Relaxed structures: ZrSiO4

In ZrSiO4, one Si atom in 8 was replaced by Cr, Fe or Zn. All runs used one cell of 48 atoms, in which the atoms and the lattice relaxed.

Cr substituting for Si in ZrSiO4 (I41/a), 1 in 8, spin-polarized, relaxed in r2SCAN:
{"group": "I-4", "cell": {"a": 6.73, "c": 21.065}, "sites": [["Cr", "2b", 0, 0, 0.5], ["O", "8g", 0.0413, 0.1989, 0.6641], ["O", "8g", 0.0417, 0.7053, 0.4144], ["O", "8g", 0.0436, 0.2007, 0.164], ["O", "8g", 0.0443, 0.7008, 0.9131], ["O", "8g", 0.049, 0.7924, 0.0389], ["O", "8g", 0.0506, 0.2927, 0.2888], ["O", "8g", 0.0508, 0.2921, 0.7884], ["O", "8g", 0.059, 0.7776, 0.541], ["Si", "2a", 0, 0, 0], ["Si", "2c", 0, 0.5, 0.25], ["Si", "2d", 0, 0.5, 0.75], ["Si", "8g", 0.2484, 0.751, 0.3746], ["Zr", "4e", 0, 0, 0.2505], ["Zr", "4f", 0, 0.5, 0.5001], ["Zr", "8g", 0.2463, 0.2483, 0.8744]]}

Cr substituting for Si in ZrSiO4 (I41/a), 1 in 8, spin-polarized, relaxed in PBEsol:
{"group": "I-4", "cell": {"a": 6.721, "c": 20.932}, "sites": [["Cr", "2b", 0, 0, 0.5], ["O", "8g", 0.0398, 0.1995, 0.6645], ["O", "8g", 0.0404, 0.7052, 0.4148], ["O", "8g", 0.0422, 0.2011, 0.1646], ["O", "8g", 0.043, 0.7013, 0.9136], ["O", "8g", 0.0487, 0.791, 0.0394], ["O", "8g", 0.0497, 0.2912, 0.2893], ["O", "8g", 0.0502, 0.2907, 0.7889], ["O", "8g", 0.0579, 0.7777, 0.5413], ["Si", "2a", 0, 0, 0], ["Si", "2c", 0, 0.5, 0.25], ["Si", "2d", 0, 0.5, 0.75], ["Si", "8g", 0.2484, 0.7509, 0.3746], ["Zr", "4e", 0, 0, 0.2504], ["Zr", "4f", 0, 0.5, 0.5001], ["Zr", "8g", 0.2467, 0.2483, 0.8744]]}

Cr substituting for Si in ZrSiO4 (I41/a), 1 in 8, spin-polarized, relaxed in HSE06:
{"group": "I-4", "cell": {"a": 6.714, "c": 20.983}, "sites": [["Cr", "2b", 0, 0, 0.5], ["O", "8g", 0.041, 0.1989, 0.6642], ["O", "8g", 0.0414, 0.7049, 0.4144], ["O", "8g", 0.043, 0.2006, 0.1641], ["O", "8g", 0.0438, 0.7008, 0.9131], ["O", "8g", 0.0491, 0.792, 0.039], ["O", "8g", 0.0505, 0.2922, 0.2888], ["O", "8g", 0.0508, 0.2917, 0.7885], ["O", "8g", 0.0584, 0.7781, 0.541], ["Si", "2a", 0, 0, 0], ["Si", "2c", 0, 0.5, 0.25], ["Si", "2d", 0, 0.5, 0.75], ["Si", "8g", 0.2485, 0.7508, 0.3746], ["Zr", "4e", 0, 0, 0.2505], ["Zr", "4f", 0, 0.5, 0.5002], ["Zr", "8g", 0.2465, 0.2484, 0.8744]]}

Fe substituting for Si in ZrSiO4 (I41/a), 1 in 8, spin-polarized, relaxed in r2SCAN:
{"group": "I-4", "cell": {"a": 6.741, "c": 21.035}, "sites": [["Fe", "2b", 0, 0, 0.5], ["O", "8g", 0.0395, 0.7042, 0.4129], ["O", "8g", 0.0401, 0.1988, 0.6634], ["O", "8g", 0.0435, 0.1997, 0.1643], ["O", "8g", 0.0469, 0.6996, 0.9135], ["O", "8g", 0.047, 0.7938, 0.0397], ["O", "8g", 0.0505, 0.2921, 0.7883], ["O", "8g", 0.0508, 0.2926, 0.2887], ["O", "8g", 0.0659, 0.7733, 0.5374], ["Si", "2a", 0, 0, 0], ["Si", "2c", 0, 0.5, 0.25], ["Si", "2d", 0, 0.5, 0.75], ["Si", "8g", 0.2477, 0.7505, 0.3744], ["Zr", "4e", 0, 0, 0.2509], ["Zr", "4f", 0, 0.5, 0.0015], ["Zr", "8g", 0.2445, 0.2474, 0.8747]]}

Fe substituting for Si in ZrSiO4 (I41/a), 1 in 8, spin-polarized, relaxed in PBEsol:
{"group": "I-4", "cell": {"a": 6.733, "c": 20.898}, "sites": [["Fe", "2b", 0, 0, 0.5], ["O", "8g", 0.0382, 0.7038, 0.4132], ["O", "8g", 0.0388, 0.1994, 0.6638], ["O", "8g", 0.0418, 0.2, 0.1648], ["O", "8g", 0.0458, 0.7, 0.9141], ["O", "8g", 0.0467, 0.7924, 0.0401], ["O", "8g", 0.0498, 0.2907, 0.7888], ["O", "8g", 0.05, 0.2911, 0.2892], ["O", "8g", 0.0658, 0.7733, 0.5376], ["Si", "2a", 0, 0, 0], ["Si", "2c", 0, 0.5, 0.25], ["Si", "2d", 0, 0.5, 0.75], ["Si", "8g", 0.2478, 0.7501, 0.3743], ["Zr", "4e", 0, 0, 0.2508], ["Zr", "4f", 0, 0.5, 0.0014], ["Zr", "8g", 0.2449, 0.2476, 0.8748]]}

Fe substituting for Si in ZrSiO4 (I41/a), 1 in 8, spin-polarized, relaxed in HSE06:
{"group": "I-4", "cell": {"a": 6.725, "c": 20.96}, "sites": [["Fe", "2b", 0, 0, 0.5], ["O", "8g", 0.0391, 0.7041, 0.4129], ["O", "8g", 0.0398, 0.1989, 0.6635], ["O", "8g", 0.043, 0.1997, 0.1644], ["O", "8g", 0.0463, 0.6996, 0.9135], ["O", "8g", 0.0468, 0.7933, 0.0397], ["O", "8g", 0.0504, 0.2917, 0.7884], ["O", "8g", 0.0508, 0.2921, 0.2887], ["O", "8g", 0.0654, 0.7735, 0.5372], ["Si", "2a", 0, 0, 0], ["Si", "2c", 0, 0.5, 0.25], ["Si", "2d", 0, 0.5, 0.75], ["Si", "8g", 0.2479, 0.7504, 0.3743], ["Zr", "4e", 0, 0, 0.2509], ["Zr", "4f", 0, 0.5, 0.0015], ["Zr", "8g", 0.2445, 0.2474, 0.8747]]}

Zn substituting for Si in ZrSiO4 (I41/a), 1 in 8, spin-polarized, relaxed in r2SCAN:
{"group": "I-4", "cell": {"a": 6.756, "c": 21.081}, "sites": [["O", "8g", 0.0383, 0.7026, 0.4132], ["O", "8g", 0.0419, 0.1974, 0.6646], ["O", "8g", 0.0431, 0.2007, 0.1645], ["O", "8g", 0.0504, 0.2926, 0.2886], ["O", "8g", 0.0506, 0.293, 0.7885], ["O", "8g", 0.051, 0.7942, 0.0392], ["O", "8g", 0.0524, 0.7039, 0.9131], ["O", "8g", 0.0643, 0.7636, 0.5428], ["Si", "2a", 0, 0, 0], ["Si", "2c", 0, 0.5, 0.25], ["Si", "2d", 0, 0.5, 0.75], ["Si", "8g", 0.2428, 0.7494, 0.3737], ["Zn", "2b", 0, 0, 0.5], ["Zr", "4e", 0, 0, 0.2502], ["Zr", "4f", 0, 0.5, 0.5], ["Zr", "8g", 0.2442, 0.2502, 0.8743]]}

Zn substituting for Si in ZrSiO4 (I41/a), 1 in 8, spin-polarized, relaxed in PBEsol:
{"group": "I-4", "cell": {"a": 6.747, "c": 20.961}, "sites": [["O", "8g", 0.0371, 0.7021, 0.4136], ["O", "8g", 0.0406, 0.1982, 0.665], ["O", "8g", 0.0415, 0.2011, 0.165], ["O", "8g", 0.0492, 0.2911, 0.289], ["O", "8g", 0.0502, 0.2915, 0.7889], ["O", "8g", 0.0504, 0.7926, 0.0396], ["O", "8g", 0.0506, 0.7054, 0.9135], ["O", "8g", 0.0636, 0.7635, 0.5433], ["Si", "2a", 0, 0, 0], ["Si", "2c", 0, 0.5, 0.25], ["Si", "2d", 0, 0.5, 0.75], ["Si", "8g", 0.2429, 0.7491, 0.3737], ["Zn", "2b", 0, 0, 0.5], ["Zr", "4e", 0, 0, 0.2501], ["Zr", "4f", 0, 0.5, 0.5005], ["Zr", "8g", 0.2448, 0.2504, 0.8744]]}

Zn substituting for Si in ZrSiO4 (I41/a), 1 in 8, spin-polarized, relaxed in r2SCAN+rVV10:
{"group": "I-4", "cell": {"a": 6.745, "c": 21.011}, "sites": [["O", "8g", 0.0382, 0.7025, 0.4134], ["O", "8g", 0.0418, 0.1974, 0.6647], ["O", "8g", 0.0432, 0.2006, 0.1646], ["O", "8g", 0.0504, 0.2926, 0.2887], ["O", "8g", 0.0506, 0.2929, 0.7886], ["O", "8g", 0.0508, 0.7941, 0.0394], ["O", "8g", 0.0522, 0.7038, 0.9133], ["O", "8g", 0.0643, 0.764, 0.5428], ["Si", "2a", 0, 0, 0], ["Si", "2c", 0, 0.5, 0.25], ["Si", "2d", 0, 0.5, 0.75], ["Si", "8g", 0.243, 0.7495, 0.3737], ["Zn", "2b", 0, 0, 0.5], ["Zr", "4e", 0, 0, 0.2502], ["Zr", "4f", 0, 0.5, 0.5], ["Zr", "8g", 0.2442, 0.25, 0.8743]]}

Zn substituting for Si in ZrSiO4 (I41/a), 1 in 8, spin-polarized, relaxed in HSE06:
{"group": "I-4", "cell": {"a": 6.743, "c": 21.008}, "sites": [["O", "8g", 0.0379, 0.7027, 0.4133], ["O", "8g", 0.0413, 0.1972, 0.6648], ["O", "8g", 0.0427, 0.2007, 0.1646], ["O", "8g", 0.0502, 0.2923, 0.2887], ["O", "8g", 0.0505, 0.2926, 0.7886], ["O", "8g", 0.053, 0.7938, 0.0391], ["O", "8g", 0.0531, 0.7036, 0.9132], ["O", "8g", 0.0636, 0.7623, 0.5435], ["Si", "2a", 0, 0, 0], ["Si", "2c", 0, 0.5, 0.25], ["Si", "2d", 0, 0.5, 0.75], ["Si", "8g", 0.2425, 0.7495, 0.3735], ["Zn", "2b", 0, 0, 0.5], ["Zr", "4e", 0, 0, 0.2504], ["Zr", "4f", 0, 0.5, 0], ["Zr", "8g", 0.2436, 0.2497, 0.874]]}
